Relaxed structures: Ga2Al4P5As

Biaxial strain was applied to Ga2Al4P5As in the (0001) plane. Positive strain is tensile. Indices refer to the conventional cell of the ordered crystal (P3m1). The atoms and the rest of the lattice relaxed, so that the only stress is the imposed one.

Ga2Al4P5As (P3m1), relaxed in HSE06 (VASP):
{"group": "P3m1", "cell": {"a": 3.888, "c": 19.045}, "sites": [["Al", "1a", 0, 0, 0.4961], ["Al", "1b", "1/3", "2/3", 0.1659], ["Al", "1c", "2/3", "1/3", 0.331], ["Al", "1c", "2/3", "1/3", 0.8358], ["As", "1b", "1/3", "2/3", 0.542], ["Ga", "1a", 0, 0, 0.0007], ["Ga", "1b", "1/3", "2/3", 0.6707], ["P", "1a", 0, 0, 0.3718], ["P", "1a", 0, 0, 0.8763], ["P", "1b", "1/3", "2/3", 0.0417], ["P", "1c", "2/3", "1/3", 0.2066], ["P", "1c", "2/3", "1/3", 0.7115]]}

Ga2Al4P5As (P3m1), relaxed in r2SCAN+D3(BJ) (GPAW):
{"group": "P3m1", "cell": {"a": 3.883, "c": 19.006}, "sites": [["Al", "1a", 0, 0, 0.4963], ["Al", "1b", "1/3", "2/3", 0.166], ["Al", "1c", "2/3", "1/3", 0.3311], ["Al", "1c", "2/3", "1/3", 0.8358], ["As", "1b", "1/3", "2/3", 0.5419], ["Ga", "1a", 0, 0, 0.0006], ["Ga", "1b", "1/3", "2/3", 0.6703], ["P", "1a", 0, 0, 0.3719], ["P", "1a", 0, 0, 0.8759], ["P", "1b", "1/3", "2/3", 0.042], ["P", "1c", "2/3", "1/3", 0.2067], ["P", "1c", "2/3", "1/3", 0.7116]]}

Ga2Al4P5As (P3m1), -1.5% biaxial strain in the (0001) plane, relaxed in HSE06 (VASP):
{"group": "P3m1", "cell": {"a": 3.831, "c": 19.187}, "sites": [["Al", "1a", 0, 0, 0.4956], ["Al", "1b", "1/3", "2/3", 0.1652], ["Al", "1c", "2/3", "1/3", 0.3305], ["Al", "1c", "2/3", "1/3", 0.8352], ["As", "1b", "1/3", "2/3", 0.5427], ["Ga", "1a", 0, 0, 0.0002], ["Ga", "1b", "1/3", "2/3", 0.6702], ["P", "1a", 0, 0, 0.3724], ["P", "1a", 0, 0, 0.8768], ["P", "1b", "1/3", "2/3", 0.0421], ["P", "1c", "2/3", "1/3", 0.2071], ["P", "1c", "2/3", "1/3", 0.7119]]}

Ga2Al4P5As (P3m1), -1.5% biaxial strain in the (0001) plane, relaxed in PBEsol (VASP):
{"group": "P3m1", "cell": {"a": 3.828, "c": 19.183}, "sites": [["Al", "1a", 0, 0, 0.4957], ["Al", "1b", "1/3", "2/3", 0.1648], ["Al", "1c", "2/3", "1/3", 0.3303], ["Al", "1c", "2/3", "1/3", 0.8353], ["As", "1b", "1/3", "2/3", 0.5435], ["Ga", "1a", 0, 0, 0.9999], ["Ga", "1b", "1/3", "2/3", 0.6706], ["P", "1a", 0, 0, 0.3724], ["P", "1a", 0, 0, 0.8771], ["P", "1b", "1/3", "2/3", 0.0415], ["P", "1c", "2/3", "1/3", 0.2069], ["P", "1c", "2/3", "1/3", 0.712]]}

Ga2Al4P5As (P3m1), -1.5% biaxial strain in the (0001) plane, relaxed in r2SCAN (VASP):
{"group": "P3m1", "cell": {"a": 3.831, "c": 19.183}, "sites": [["Al", "1a", 0, 0, 0.4959], ["Al", "1b", "1/3", "2/3", 0.1651], ["Al", "1c", "2/3", "1/3", 0.3304], ["Al", "1c", "2/3", "1/3", 0.8353], ["As", "1b", "1/3", "2/3", 0.5429], ["Ga", "1a", 0, 0, 0], ["Ga", "1b", "1/3", "2/3", 0.6703], ["P", "1a", 0, 0, 0.3725], ["P", "1a", 0, 0, 0.8768], ["P", "1b", "1/3", "2/3", 0.0419], ["P", "1c", "2/3", "1/3", 0.207], ["P", "1c", "2/3", "1/3", 0.712]]}

Ga2Al4P5As (P3m1), -1.5% biaxial strain in the (0001) plane, relaxed in r2SCAN+D3(BJ) (GPAW):
{"group": "P3m1", "cell": {"a": 3.825, "c": 19.152}, "sites": [["Al", "1a", 0, 0, 0.4957], ["Al", "1b", "1/3", "2/3", 0.1654], ["Al", "1c", "2/3", "1/3", 0.3306], ["Al", "1c", "2/3", "1/3", 0.8352], ["As", "1b", "1/3", "2/3", 0.5426], ["Ga", "1a", 0, 0, 0], ["Ga", "1b", "1/3", "2/3", 0.6698], ["P", "1a", 0, 0, 0.3725], ["P", "1a", 0, 0, 0.8765], ["P", "1b", "1/3", "2/3", 0.0424], ["P", "1c", "2/3", "1/3", 0.2073], ["P", "1c", "2/3", "1/3", 0.712]]}

Ga2Al4P5As (P3m1), -3% biaxial strain in the (0001) plane, relaxed in HSE06 (VASP):
{"group": "P3m1", "cell": {"a": 3.773, "c": 19.335}, "sites": [["Al", "1a", 0, 0, 0.4952], ["Al", "1b", "1/3", "2/3", 0.1645], ["Al", "1c", "2/3", "1/3", 0.3299], ["Al", "1c", "2/3", "1/3", 0.8346], ["As", "1b", "1/3", "2/3", 0.5436], ["Ga", "1a", 0, 0, 0.9995], ["Ga", "1b", "1/3", "2/3", 0.6697], ["P", "1a", 0, 0, 0.373], ["P", "1a", 0, 0, 0.8775], ["P", "1b", "1/3", "2/3", 0.0424], ["P", "1c", "2/3", "1/3", 0.2077], ["P", "1c", "2/3", "1/3", 0.7124]]}

Ga2Al4P5As (P3m1), -3% biaxial strain in the (0001) plane, relaxed in PBEsol (VASP):
{"group": "P3m1", "cell": {"a": 3.77, "c": 19.344}, "sites": [["Al", "1a", 0, 0, 0.4952], ["Al", "1b", "1/3", "2/3", 0.164], ["Al", "1c", "2/3", "1/3", 0.3297], ["Al", "1c", "2/3", "1/3", 0.8347], ["As", "1b", "1/3", "2/3", 0.5443], ["Ga", "1a", 0, 0, 0.9993], ["Ga", "1b", "1/3", "2/3", 0.67], ["P", "1a", 0, 0, 0.3731], ["P", "1a", 0, 0, 0.8778], ["P", "1b", "1/3", "2/3", 0.0419], ["P", "1c", "2/3", "1/3", 0.2075], ["P", "1c", "2/3", "1/3", 0.7125]]}

Ga2Al4P5As (P3m1), -3% biaxial strain in the (0001) plane, relaxed in r2SCAN (VASP):
{"group": "P3m1", "cell": {"a": 3.773, "c": 19.331}, "sites": [["Al", "1a", 0, 0, 0.4954], ["Al", "1b", "1/3", "2/3", 0.1645], ["Al", "1c", "2/3", "1/3", 0.3299], ["Al", "1c", "2/3", "1/3", 0.8347], ["As", "1b", "1/3", "2/3", 0.5437], ["Ga", "1a", 0, 0, 0.9993], ["Ga", "1b", "1/3", "2/3", 0.6696], ["P", "1a", 0, 0, 0.3732], ["P", "1a", 0, 0, 0.8774], ["P", "1b", "1/3", "2/3", 0.0423], ["P", "1c", "2/3", "1/3", 0.2076], ["P", "1c", "2/3", "1/3", 0.7124]]}

Ga2Al4P5As (P3m1), -3% biaxial strain in the (0001) plane, relaxed in r2SCAN+D3(BJ) (GPAW):
{"group": "P3m1", "cell": {"a": 3.767, "c": 19.311}, "sites": [["Al", "1a", 0, 0, 0.4952], ["Al", "1b", "1/3", "2/3", 0.1647], ["Al", "1c", "2/3", "1/3", 0.33], ["Al", "1c", "2/3", "1/3", 0.8346], ["As", "1b", "1/3", "2/3", 0.5434], ["Ga", "1a", 0, 0, 0.9993], ["Ga", "1b", "1/3", "2/3", 0.6692], ["P", "1a", 0, 0, 0.3731], ["P", "1a", 0, 0, 0.8772], ["P", "1b", "1/3", "2/3", 0.0429], ["P", "1c", "2/3", "1/3", 0.2079], ["P", "1c", "2/3", "1/3", 0.7126]]}

Ga2Al4P5As (P3m1), -4.5% biaxial strain in the (0001) plane, relaxed in HSE06 (VASP):
{"group": "P3m1", "cell": {"a": 3.714, "c": 19.488}, "sites": [["Al", "1a", 0, 0, 0.4946], ["Al", "1b", "1/3", "2/3", 0.1638], ["Al", "1c", "2/3", "1/3", 0.3293], ["Al", "1c", "2/3", "1/3", 0.834], ["As", "1b", "1/3", "2/3", 0.5443], ["Ga", "1a", 0, 0, 0.9989], ["Ga", "1b", "1/3", "2/3", 0.6691], ["P", "1a", 0, 0, 0.3737], ["P", "1a", 0, 0, 0.8781], ["P", "1b", "1/3", "2/3", 0.0429], ["P", "1c", "2/3", "1/3", 0.2083], ["P", "1c", "2/3", "1/3", 0.7129]]}

Ga2Al4P5As (P3m1), -4.5% biaxial strain in the (0001) plane, relaxed in PBEsol (VASP):
{"group": "P3m1", "cell": {"a": 3.712, "c": 19.509}, "sites": [["Al", "1a", 0, 0, 0.4947], ["Al", "1b", "1/3", "2/3", 0.1633], ["Al", "1c", "2/3", "1/3", 0.329], ["Al", "1c", "2/3", "1/3", 0.834], ["As", "1b", "1/3", "2/3", 0.5452], ["Ga", "1a", 0, 0, 0.9986], ["Ga", "1b", "1/3", "2/3", 0.6694], ["P", "1a", 0, 0, 0.3739], ["P", "1a", 0, 0, 0.8785], ["P", "1b", "1/3", "2/3", 0.0424], ["P", "1c", "2/3", "1/3", 0.2081], ["P", "1c", "2/3", "1/3", 0.713]]}

Ga2Al4P5As (P3m1), -4.5% biaxial strain in the (0001) plane, relaxed in r2SCAN (VASP):
{"group": "P3m1", "cell": {"a": 3.714, "c": 19.482}, "sites": [["Al", "1a", 0, 0, 0.4948], ["Al", "1b", "1/3", "2/3", 0.1637], ["Al", "1c", "2/3", "1/3", 0.3293], ["Al", "1c", "2/3", "1/3", 0.834], ["As", "1b", "1/3", "2/3", 0.5445], ["Ga", "1a", 0, 0, 0.9987], ["Ga", "1b", "1/3", "2/3", 0.6691], ["P", "1a", 0, 0, 0.3738], ["P", "1a", 0, 0, 0.8781], ["P", "1b", "1/3", "2/3", 0.0427], ["P", "1c", "2/3", "1/3", 0.2082], ["P", "1c", "2/3", "1/3", 0.7129]]}

Ga2Al4P5As (P3m1), -4.5% biaxial strain in the (0001) plane, relaxed in r2SCAN+D3(BJ) (GPAW):
{"group": "P3m1", "cell": {"a": 3.709, "c": 19.471}, "sites": [["Al", "1a", 0, 0, 0.4946], ["Al", "1b", "1/3", "2/3", 0.1641], ["Al", "1c", "2/3", "1/3", 0.3294], ["Al", "1c", "2/3", "1/3", 0.8339], ["As", "1b", "1/3", "2/3", 0.5442], ["Ga", "1a", 0, 0, 0.9987], ["Ga", "1b", "1/3", "2/3", 0.6685], ["P", "1a", 0, 0, 0.3738], ["P", "1a", 0, 0, 0.8778], ["P", "1b", "1/3", "2/3", 0.0434], ["P", "1c", "2/3", "1/3", 0.2085], ["P", "1c", "2/3", "1/3", 0.7131]]}

Ga2Al4P5As (P3m1), -4.5% biaxial strain in the (0001) plane, other dimensions held, relaxed in HSE06 (VASP):
{"group": "P3m1", "cell": {"a": 3.714, "c": 19.051}, "sites": [["Al", "1a", 0, 0, 0.495], ["Al", "1b", "1/3", "2/3", 0.1643], ["Al", "1c", "2/3", "1/3", 0.3297], ["Al", "1c", "2/3", "1/3", 0.8345], ["As", "1b", "1/3", "2/3", 0.544], ["Ga", "1a", 0, 0, 0.9994], ["Ga", "1b", "1/3", "2/3", 0.6696], ["P", "1a", 0, 0, 0.3732], ["P", "1a", 0, 0, 0.8776], ["P", "1b", "1/3", "2/3", 0.0425], ["P", "1c", "2/3", "1/3", 0.2078], ["P", "1c", "2/3", "1/3", 0.7125]]}

Ga2Al4P5As (P3m1), -4.5% biaxial strain in the (0001) plane, other dimensions held, relaxed in PBEsol (VASP):
{"group": "P3m1", "cell": {"a": 3.712, "c": 19.029}, "sites": [["Al", "1a", 0, 0, 0.4951], ["Al", "1b", "1/3", "2/3", 0.1638], ["Al", "1c", "2/3", "1/3", 0.3295], ["Al", "1c", "2/3", "1/3", 0.8345], ["As", "1b", "1/3", "2/3", 0.5447], ["Ga", "1a", 0, 0, 0.9992], ["Ga", "1b", "1/3", "2/3", 0.67], ["P", "1a", 0, 0, 0.3732], ["P", "1a", 0, 0, 0.8779], ["P", "1b", "1/3", "2/3", 0.0419], ["P", "1c", "2/3", "1/3", 0.2075], ["P", "1c", "2/3", "1/3", 0.7125]]}

Ga2Al4P5As (P3m1), -4.5% biaxial strain in the (0001) plane, other dimensions held, relaxed in r2SCAN (VASP):
{"group": "P3m1", "cell": {"a": 3.714, "c": 19.043}, "sites": [["Al", "1a", 0, 0, 0.4952], ["Al", "1b", "1/3", "2/3", 0.1643], ["Al", "1c", "2/3", "1/3", 0.3298], ["Al", "1c", "2/3", "1/3", 0.8345], ["As", "1b", "1/3", "2/3", 0.5441], ["Ga", "1a", 0, 0, 0.9992], ["Ga", "1b", "1/3", "2/3", 0.6696], ["P", "1a", 0, 0, 0.3733], ["P", "1a", 0, 0, 0.8776], ["P", "1b", "1/3", "2/3", 0.0423], ["P", "1c", "2/3", "1/3", 0.2077], ["P", "1c", "2/3", "1/3", 0.7125]]}

Ga2Al4P5As (P3m1), -4.5% biaxial strain in the (0001) plane, other dimensions held, relaxed in r2SCAN+D3(BJ) (GPAW):
{"group": "P3m1", "cell": {"a": 3.709, "c": 19.007}, "sites": [["Al", "1a", 0, 0, 0.495], ["Al", "1b", "1/3", "2/3", 0.1646], ["Al", "1c", "2/3", "1/3", 0.3298], ["Al", "1c", "2/3", "1/3", 0.8344], ["As", "1b", "1/3", "2/3", 0.5437], ["Ga", "1a", 0, 0, 0.9992], ["Ga", "1b", "1/3", "2/3", 0.6691], ["P", "1a", 0, 0, 0.3732], ["P", "1a", 0, 0, 0.8772], ["P", "1b", "1/3", "2/3", 0.043], ["P", "1c", "2/3", "1/3", 0.208], ["P", "1c", "2/3", "1/3", 0.7127]]}
